Relaxed structures: GaP

A uniaxial stress strained GaP along [110]. Positive strain is tensile. The atoms and the rest of the lattice relaxed, so that the only stress is the imposed one.

GaP (F-43m), relaxed in PBE+D3 (VASP):
{"group": "F-43m", "cell": {"a": 5.47}, "sites": [["Ga", "4a", 0, 0, 0], ["P", "4d", 0.25, 0.25, 0.75]]}

GaP (F-43m), -2% uniaxial strain along [110], relaxed in PBEsol (ABINIT):
{"group": "Imm2", "cell": {"a": 3.772, "b": 3.851, "c": 5.49}, "sites": [["Ga", "2a", 0, 0, 0.0015], ["P", "2b", 0, 0.5, 0.2485]]}

GaP (F-43m), -2% uniaxial strain along [110], relaxed in PBE+D3 (VASP):
{"group": "Imm2", "cell": {"a": 3.79, "b": 3.869, "c": 5.517}, "sites": [["Ga", "2a", 0, 0, 0.0014], ["P", "2b", 0, 0.5, 0.2486]]}

GaP (F-43m), -2% uniaxial strain along [110], relaxed in r2SCAN (VASP):
{"group": "Imm2", "cell": {"a": 3.776, "b": 3.853, "c": 5.495}, "sites": [["Ga", "2a", 0, 0, 0.0013], ["P", "2b", 0, 0.5, 0.2487]]}

GaP (F-43m), -2% uniaxial strain along [110], relaxed in LDA (SIESTA):
{"group": "Imm2", "cell": {"a": 3.755, "b": 3.835, "c": 5.464}, "sites": [["Ga", "2a", 0, 0, 0.0015], ["P", "2b", 0, 0.5, 0.2485]]}

GaP (F-43m), -1% uniaxial strain along [110], relaxed in PBEsol (ABINIT):
{"group": "Imm2", "cell": {"a": 3.81, "b": 3.85, "c": 5.467}, "sites": [["Ga", "2a", 0, 0, 0.0007], ["P", "2b", 0, 0.5, 0.2493]]}

GaP (F-43m), -1% uniaxial strain along [110], relaxed in PBE+D3 (VASP):
{"group": "Imm2", "cell": {"a": 3.829, "b": 3.868, "c": 5.493}, "sites": [["Ga", "2a", 0, 0, 0.0007], ["P", "2b", 0, 0.5, 0.2493]]}

GaP (F-43m), -1% uniaxial strain along [110], relaxed in r2SCAN (VASP):
{"group": "Imm2", "cell": {"a": 3.814, "b": 3.853, "c": 5.472}, "sites": [["Ga", "2a", 0, 0, 0.0007], ["P", "2b", 0, 0.5, 0.2493]]}

GaP (F-43m), -1% uniaxial strain along [110], relaxed in LDA (SIESTA):
{"group": "Imm2", "cell": {"a": 3.794, "b": 3.833, "c": 5.442}, "sites": [["Ga", "2a", 0, 0, 0.0007], ["P", "2b", 0, 0.5, 0.2493]]}

GaP (F-43m), +1% uniaxial strain along [110], relaxed in PBEsol (ABINIT):
{"group": "Imm2", "cell": {"a": 3.848, "b": 3.887, "c": 5.419}, "sites": [["Ga", "2a", 0, 0, 0.0007], ["P", "2b", 0, 0.5, 0.2493]]}

GaP (F-43m), +1% uniaxial strain along [110], relaxed in PBE+D3 (VASP):
{"group": "Imm2", "cell": {"a": 3.868, "b": 3.907, "c": 5.446}, "sites": [["Ga", "2a", 0, 0, 0.0007], ["P", "2b", 0, 0.5, 0.2493]]}

GaP (F-43m), +1% uniaxial strain along [110], relaxed in r2SCAN (VASP):
{"group": "Imm2", "cell": {"a": 3.853, "b": 3.891, "c": 5.425}, "sites": [["Ga", "2a", 0, 0, 0.0006], ["P", "2b", 0, 0.5, 0.2494]]}

GaP (F-43m), +1% uniaxial strain along [110], relaxed in LDA (SIESTA):
{"group": "Imm2", "cell": {"a": 3.831, "b": 3.87, "c": 5.396}, "sites": [["Ga", "2a", 0, 0, 0.0007], ["P", "2b", 0, 0.5, 0.2493]]}

GaP (F-43m), +2% uniaxial strain along [110], relaxed in PBEsol (ABINIT):
{"group": "Imm2", "cell": {"a": 3.847, "b": 3.926, "c": 5.395}, "sites": [["Ga", "2a", 0, 0, 0.0014], ["P", "2b", 0, 0.5, 0.2486]]}

GaP (F-43m), +2% uniaxial strain along [110], relaxed in PBE+D3 (VASP):
{"group": "Imm2", "cell": {"a": 3.867, "b": 3.945, "c": 5.422}, "sites": [["Ga", "2a", 0, 0, 0.0014], ["P", "2b", 0, 0.5, 0.2486]]}

GaP (F-43m), +2% uniaxial strain along [110], relaxed in r2SCAN (VASP):
{"group": "Imm2", "cell": {"a": 3.852, "b": 3.93, "c": 5.402}, "sites": [["Ga", "2a", 0, 0, 0.0013], ["P", "2b", 0, 0.5, 0.2487]]}

GaP (F-43m), +2% uniaxial strain along [110], relaxed in LDA (SIESTA):
{"group": "Imm2", "cell": {"a": 3.83, "b": 3.909, "c": 5.373}, "sites": [["Ga", "2a", 0, 0, 0.0014], ["P", "2b", 0, 0.5, 0.2486]]}

GaP (F-43m), +2% uniaxial strain along [110], other dimensions held, relaxed in PBEsol (ABINIT):
{"group": "Imm2", "cell": {"a": 3.849, "b": 3.926, "c": 5.443}, "sites": [["Ga", "2a", 0, 0, 0.0013], ["P", "2b", 0, 0.5, 0.2487]]}

GaP (F-43m), +2% uniaxial strain along [110], other dimensions held, relaxed in PBE+D3 (VASP):
{"group": "Imm2", "cell": {"a": 3.868, "b": 3.945, "c": 5.47}, "sites": [["Ga", "2a", 0, 0, 0.0013], ["P", "2b", 0, 0.5, 0.2487]]}

GaP (F-43m), +2% uniaxial strain along [110], other dimensions held, relaxed in r2SCAN (VASP):
{"group": "Imm2", "cell": {"a": 3.853, "b": 3.93, "c": 5.448}, "sites": [["Ga", "2a", 0, 0, 0.0012], ["P", "2b", 0, 0.5, 0.2488]]}
